Computed properties of AgSn2Bi (P21/m)

The starting structure is a calculated one from the Alexandria database (agm003621635).

PBEsol: plane-wave DFT (our DFT code), gave the structure
HSE06: hybrid DFT (our DFT code), at the PBEsol geometry
PET-OMAD-S: machine-learned potential, relaxed for itself
TASK: meta-GGA DFT (VASP), at the PBEsol geometry

Computing times, on virtual CPUs of a shared AMD EPYC server
Method | k-points | One run
PBEsol (our DFT code) | 9×4×6 | 61 s on 1 CPU
r2SCAN (VASP) | 9×4×6 | not given
TASK (VASP) | 9×4×6 | not given
HSE06 (our DFT code) | 9×4×6 | 2.3 min on 8 CPUs
PET-OMAD-S | n/a | under 1 s on 1 CPU
One run is the wall time to compute the 8-atom cell from scratch, at fixed geometry with those k-points, plus any analysis of its bands, orbitals and charges, which differs between methods.

HSE06 tends to make a metal's bands too wide and its moments too large, so a GGA is often nearer to measurement. TASK is a meta-GGA for band gaps, whose exchange depends strongly on the kinetic energy density, with LDA correlation. The density of states is a broadened average over interpolated bands, and can be 20% or more from the value at the Fermi level itself.

Monoclinic, P21/m (No. 11), with a = 4.195 Å, b = 8.636 Å, c = 5.848 Å, β = 109.1°
Ag 2e (0.217, 3/4, 0.427)
Sn 4f (0.356, 0.034, 0.726)
Bi 2e (0.068, 1/4, 0.130)

At 0 K, PBEsol finds no imaginary vibration at the zone centre, though PET-OMAD-S finds a vibration that is very soft or unstable.

Formation energy (eV/atom): PBEsol gives 0.012, PET-OMAD-S gives 0.026
Volume per atom (Å³): PBEsol gives 25.03, PET-OMAD-S gives 24.96
Bulk modulus (GPa): PBEsol gives 63, PET-OMAD-S gives 60
Density of states at E_F (states/eV per atom): PBEsol gives 0.46, HSE06 gives 0.39, TASK gives 0.39
Shear modulus (GPa): PBEsol gives 9, PET-OMAD-S gives 7
Debye temperature from elasticity (K): PBEsol gives 117, PET-OMAD-S gives 103
Highest phonon at Γ (cm⁻¹): PBEsol gives 124, PET-OMAD-S gives 124

It has no band gap in PBEsol, and the states at the Fermi level are mainly Sn p and Bi p. It has none in HSE06 either.